Relaxed structures: ScPt3

Films of ScPt3 with (111) faces were cut to different thicknesses. Each has the bulk's composition, and bare surfaces. The in-plane lattice was held at the bulk's, and all atoms relaxed.

The (111) surface of ScPt3 (Pm-3m), 4.6 Å film, relaxed in PBE (GPAW):
8
Lattice="5.6612 0 0 -2.8306 4.9027 0 0 0 15.312" pbc="T T F"
Sc 2.831 1.634 6.533
Pt 0 1.672 6.522
Pt -1.383 4.067 6.522
Pt 1.383 4.067 6.522
Pt 1.448 0.836 8.79
Pt 4.213 0.836 8.79
Pt 2.831 3.231 8.79
Sc 0 3.268 8.779

The (111) surface of ScPt3 (Pm-3m), 6.9 Å film, relaxed in PBE (GPAW):
12
Lattice="5.6612 0 0 -2.8306 4.9027 0 0 0 17.6239" pbc="T T F"
Sc 2.831 1.634 6.48
Pt 0 1.666 6.525
Pt -1.388 4.07 6.525
Pt 1.388 4.07 6.525
Pt 1.415 0.817 8.812
Pt 4.246 0.817 8.812
Sc 0 3.268 8.812
Pt 2.831 3.268 8.812
Sc 0 0 11.144
Pt -1.388 2.467 11.099
Pt 1.388 2.467 11.099
Pt 0 4.871 11.099

The (111) surface of ScPt3 (Pm-3m), 9.2 Å film, relaxed in PBE (GPAW):
16
Lattice="5.6612 0 0 -2.8306 4.9027 0 0 0 19.9359" pbc="T T F"
Sc 2.831 1.634 6.494
Pt 0 1.66 6.525
Pt -1.393 4.072 6.525
Pt 1.393 4.072 6.525
Pt 1.417 0.818 8.82
Pt 4.244 0.818 8.82
Sc 0 3.268 8.752
Pt 2.831 3.267 8.82
Pt 2.831 0.002 11.116
Pt 1.417 2.45 11.116
Pt 4.244 2.45 11.116
Sc 0 0 11.184
Pt 0 1.608 13.411
Sc 2.831 1.634 13.442
Pt -1.438 4.099 13.411
Pt 1.438 4.099 13.411
